LiAlSnSe4 (Imma)

This crystal was modelled from AgAlSnSe4 (Imma) by replacing Ag by Li.

Method
r2SCAN: meta-GGA DFT (VASP), gave the structure
HSE06: hybrid DFT (VASP), at the r2SCAN geometry
PBEsol: plane-wave DFT (GPAW), relaxed for itself

Computing times, on virtual CPUs of a shared Intel Xeon server
Method | k-points | One run
r2SCAN (VASP) | 4×4×4 | not given
PBEsol (GPAW) | 4×4×4 | 4.5 min on 2 CPUs
OFR2 (VASP) | 4×4×4 | not given
SCAN (GPAW) | 4×4×4 | 9.5 min on 4 CPUs
Hartree-Fock (VASP) | 2×2×2 | not given
HSE06 (VASP) | 2×2×2 | not given
One run is the wall time to compute the 14-atom cell from scratch, at fixed geometry with those k-points, plus any analysis of its bands, orbitals and charges, which differs between methods.

Optical values are for the mean permittivity over polarisations, from direct transitions, broadened by 0.1 eV or more, and lack excitons, local fields and phonons. They have a k-mesh of their own (6×6×6), which can leave them a few per cent off. For HSE06 they come from the transitions of r2SCAN, all moved by the difference between the direct gaps, which can jump by a few tenths of an eV where that gap changes its k-point or its bands. The onset of absorption is not the band gap. In tests on known crystals, it was typically 23% too low in PBEsol and 8% too low in r2SCAN, but 9% too high with the hybrid HSE06. In tests on transparent crystals, the index at 589 nm was typically 11% too high in PBEsol and 6% too high in r2SCAN, and 3 or 4% off with the hybrid HSE06.

Properties
Property | r2SCAN | HSE06 | PBEsol
Band gap (eV) | 0.60 | 1.03 | 0.19
Formation energy (eV/atom) | −0.871 | n/a | −0.743
Volume per atom (Å³) | 23.13 | n/a | 22.86
Onset of strong absorption (10 per μm), in eV | 2.78 | 3.10 | 2.41
Reflectance at 589 nm (%) | 24.5 | 23.6 | 28.4
Refractive index at 589 nm | 2.93 | 2.86 | 3.25

In r2SCAN the gap is indirect; the valence edge is mainly Se p; the conduction edge is mainly Se p and Sn s. Hartree-Fock typically makes a semiconductor's gap 5.9 eV too wide. Hartree-Fock in the program VASP disagrees on the band gap, giving 6.47 eV.

Stability
At 0 K, the machine-learned potential SevenNet-0 finds no imaginary vibration at the zone centre.

Structure
The crystal is orthorhombic (Imma). Its primitive cell in fractional coordinates:
a, b, c = 7.701, 7.701, 7.701 Å; α, β, γ = 120.98°, 118.58°, 90.4°
Al 0 0.5 0
Al 0 0 0.5
Se 0.7743 0.247 0.5273
Se 0.2257 0.753 0.4727
Se 0.2197 0.247 0.9727
Se 0.7803 0.753 0.0273
Se 0.7613 0.2579 0.9966
Se 0.2387 0.7421 0.0034
Se 0.7613 0.7647 0.5034
Se 0.2387 0.2353 0.4966
Li 0.3898 0.6398 0.75
Li 0.6102 0.3602 0.25
Sn 0.5 0 0.5
Sn 0 0 0